Relaxed structures: InGaS2

One point defect at a time was put into InGaS2: Ga vacancy; In-on-Ga antisite; S vacancy (next to 3 In). The perfect cell has 32 atoms. Its lattice was held, and the atoms relaxed.

A neutral Ga vacancy in InGaS2 (P-6m2), 32-atom cell, relaxed in PBE+D3(BJ) (VASP):
{"group": "P3m1", "cell": {"a": 7.454, "c": 15.843}, "sites": [["Ga", "1b", "1/3", "2/3", 0.1418], ["Ga", "3d", 0.3216, 0.1608, 0.0649], ["Ga", "3d", 0.351, 0.1755, 0.9063], ["In", "1a", 0, 0, 0.4137], ["In", "1a", 0, 0, 0.5897], ["In", "3d", 0.0021, 0.5011, 0.5884], ["In", "3d", 0.5007, 0.0015, 0.4111], ["S", "1a", 0, 0, 0.1384], ["S", "1a", 0, 0, 0.8587], ["S", "1b", "1/3", "2/3", 0.3275], ["S", "1b", "1/3", "2/3", 0.6697], ["S", "3d", 0.0214, 0.5107, 0.8689], ["S", "3d", 0.3312, 0.1656, 0.3309], ["S", "3d", 0.3351, 0.1675, 0.6683], ["S", "3d", 0.5077, 0.0155, 0.1404]]}
